Relaxed structures: NbVB2

The V and Nb atoms of NbVB2 were arranged in different patterns on the sites that they share. All patterns used one cell of 16 atoms with 8 of these sites, and the atoms and the lattice relaxed.

NbVB2 (Amm2), relaxed in PBEsol (Quantum ESPRESSO):
{"group": "Amm2", "cell": {"a": 3.053, "b": 3.159, "c": 8.378}, "sites": [["B", "2a", 0, 0, 0.5628], ["B", "2b", 0.5, 0, 0.4453], ["Nb", "2a", 0, 0, 0.8498], ["V", "2b", 0.5, 0, 0.1419]]}

NbVB2 (P21/m), P21/m order with 60% unlike pairs, relaxed in r2SCAN (VASP):
{"group": "P2_1/m", "cell": {"a": 4.485, "b": 3.073, "c": 6.367, "beta": 110.28}, "sites": [["B", "2e", 0.3763, 0.75, 0.9744], ["B", "2e", 0.3831, 0.75, 0.4675], ["Nb", "2e", 0.2042, 0.25, 0.6815], ["V", "2e", 0.2113, 0.25, 0.1747]]}

NbVB2 (P21/m), P21/m order with 60% unlike pairs, relaxed in PBEsol (Quantum ESPRESSO):
{"group": "P2_1/m", "cell": {"a": 4.46, "b": 3.06, "c": 6.325, "beta": 110.28}, "sites": [["B", "2e", 0.3756, 0.75, 0.9743], ["B", "2e", 0.3826, 0.75, 0.4671], ["Nb", "2e", 0.2038, 0.25, 0.6813], ["V", "2e", 0.2116, 0.25, 0.175]]}

NbVB2 (P-1), relaxed in PBEsol (Quantum ESPRESSO):
{"group": "P-1", "cell": {"a": 5.409, "b": 5.422, "c": 6.326, "alpha": 73.08, "beta": 73.12, "gamma": 68.72}, "sites": [["B", "2i", 0.0763, 0.8277, 0.4726], ["B", "2i", 0.1631, 0.4222, 0.0278], ["B", "2i", 0.3162, 0.0848, 0.9662], ["B", "2i", 0.4155, 0.6672, 0.5333], ["Nb", "2i", 0.3605, 0.1119, 0.3234], ["Nb", "2i", 0.3857, 0.6433, 0.1754], ["V", "2i", 0.1078, 0.8596, 0.8213], ["V", "2i", 0.1412, 0.3937, 0.6772]]}

NbVB2 (P21/m), P21/m order with 40% unlike pairs, relaxed in r2SCAN (VASP):
{"group": "P2_1/m", "cell": {"a": 4.507, "b": 3.071, "c": 6.335, "beta": 110.72}, "sites": [["B", "2e", 0.1735, 0.75, 0.7947], ["B", "2e", 0.3518, 0.25, 0.7342], ["Nb", "2e", 0.2162, 0.75, 0.4214], ["V", "2e", 0.2799, 0.25, 0.0704]]}

NbVB2 (P21/m), P21/m order with 40% unlike pairs, relaxed in PBEsol (Quantum ESPRESSO):
{"group": "P2_1/m", "cell": {"a": 4.479, "b": 3.059, "c": 6.296, "beta": 110.76}, "sites": [["B", "2e", 0.1726, 0.75, 0.7949], ["B", "2e", 0.352, 0.25, 0.7343], ["Nb", "2e", 0.2166, 0.75, 0.4217], ["V", "2e", 0.2799, 0.25, 0.0705]]}
